Relaxed structures: MgRhIn2

Films of MgRhIn2 with (001) faces were cut to different thicknesses. Each has the bulk's composition, and bare surfaces. Indices refer to the conventional cell of the ordered crystal (Cmcm). The in-plane lattice was held at the bulk's, and all atoms relaxed.

MgRhIn2 (Cmcm), relaxed in PBEsol:
{"group": "Cmcm", "cell": {"a": 3.785, "b": 9.901, "c": 8.391}, "sites": [["In", "8f", 0, 0.3598, 0.5504], ["Mg", "4c", 0, 0.0569, 0.75], ["Rh", "4c", 0, 0.2352, 0.25]]}

The (001) surface of MgRhIn2 (Cmcm), 4.2 Å film, relaxed in r2SCAN:
4
Lattice="3.8918 0 0 -1.9459 4.9126 0 0 0 16.3487" pbc="T T F"
In 0 3.383 6.506
Mg 0 0.657 8.174
Rh 1.946 2.808 8.174
In 0 3.383 9.843

The (001) surface of MgRhIn2 (Cmcm), 4.2 Å film, relaxed in PBEsol:
4
Lattice="3.7845 0 0 -1.8922 4.9507 0 0 0 16.3487" pbc="T T F"
In 0 3.416 6.467
Mg 0 0.67 8.174
Rh 1.892 2.809 8.174
In 0 3.416 9.882

The (001) surface of MgRhIn2 (Cmcm), 8.4 Å film, relaxed in r2SCAN:
8
Lattice="3.8918 0 0 -1.9459 4.9126 0 0 0 20.5439" pbc="T T F"
In 0 3.455 6.639
Mg 0 0.598 8.108
Rh 1.946 2.648 8.198
In 0 3.531 9.877
In 1.946 1.382 10.667
Rh 0 2.265 12.346
Mg 1.946 4.315 12.436
In 1.946 1.457 13.905

The (001) surface of MgRhIn2 (Cmcm), 8.4 Å film, relaxed in PBEsol:
8
Lattice="3.7845 0 0 -1.8922 4.9507 0 0 0 20.5439" pbc="T T F"
In 0 3.451 6.605
Mg 0 0.566 8.103
Rh 1.892 2.612 8.2
In 0 3.577 9.882
In 1.892 1.373 10.662
Rh 0 2.339 12.344
Mg 1.892 4.385 12.441
In 1.892 1.5 13.939

The (001) surface of MgRhIn2 (Cmcm), 12.6 Å film, relaxed in r2SCAN:
12
Lattice="3.8918 0 0 -1.9459 4.9126 0 0 0 24.739" pbc="T T F"
In 0 3.478 6.615
Mg 0 0.594 8.092
Rh 1.946 2.629 8.171
In 0 3.526 9.859
In 1.946 1.399 10.695
Rh 0 2.287 12.37
Mg 1.946 4.344 12.37
In 1.946 1.399 14.044
In 0 3.526 14.88
Mg 0 0.594 16.647
Rh 1.946 2.629 16.568
In 0 3.478 18.124

The (001) surface of MgRhIn2 (Cmcm), 12.6 Å film, relaxed in PBEsol:
12
Lattice="3.7845 0 0 -1.8922 4.9507 0 0 0 24.739" pbc="T T F"
In 0 3.475 6.579
Mg 0 0.588 8.098
Rh 1.892 2.638 8.179
In 0 3.585 9.876
In 1.892 1.407 10.676
Rh 0 2.333 12.37
Mg 1.892 4.398 12.37
In 1.892 1.407 14.063
In 0 3.585 14.863
Mg 0 0.588 16.641
Rh 1.892 2.638 16.56
In 0 3.475 18.16

The (001) surface of MgRhIn2 (Cmcm), 16.8 Å film, relaxed in r2SCAN:
16
Lattice="3.8918 0 0 -1.9459 4.9126 0 0 0 28.9342" pbc="T T F"
In 0 3.459 6.61
Mg 0 0.589 8.074
Rh 1.946 2.631 8.174
In 0 3.546 9.856
In 1.946 1.413 10.69
Rh 0 2.309 12.36
Mg 1.946 4.361 12.371
In 1.946 1.392 14.027
In 0 3.521 14.907
Mg 0 0.552 16.563
Rh 1.946 2.603 16.574
In 0 3.5 18.244
In 1.946 1.366 19.079
Rh 0 2.282 20.76
Mg 1.946 4.324 20.86
In 1.946 1.454 22.324

The (001) surface of MgRhIn2 (Cmcm), 16.8 Å film, relaxed in PBEsol:
16
Lattice="3.7845 0 0 -1.8922 4.9507 0 0 0 28.9342" pbc="T T F"
In 0 3.472 6.566
Mg 0 0.595 8.083
Rh 1.892 2.651 8.175
In 0 3.6 9.869
In 1.892 1.418 10.666
Rh 0 2.344 12.356
Mg 1.892 4.406 12.37
In 1.892 1.39 14.044
In 0 3.561 14.89
Mg 0 0.545 16.565
Rh 1.892 2.606 16.578
In 0 3.533 18.268
In 1.892 1.351 19.065
Rh 0 2.3 20.759
Mg 1.892 4.356 20.852
In 1.892 1.479 22.368
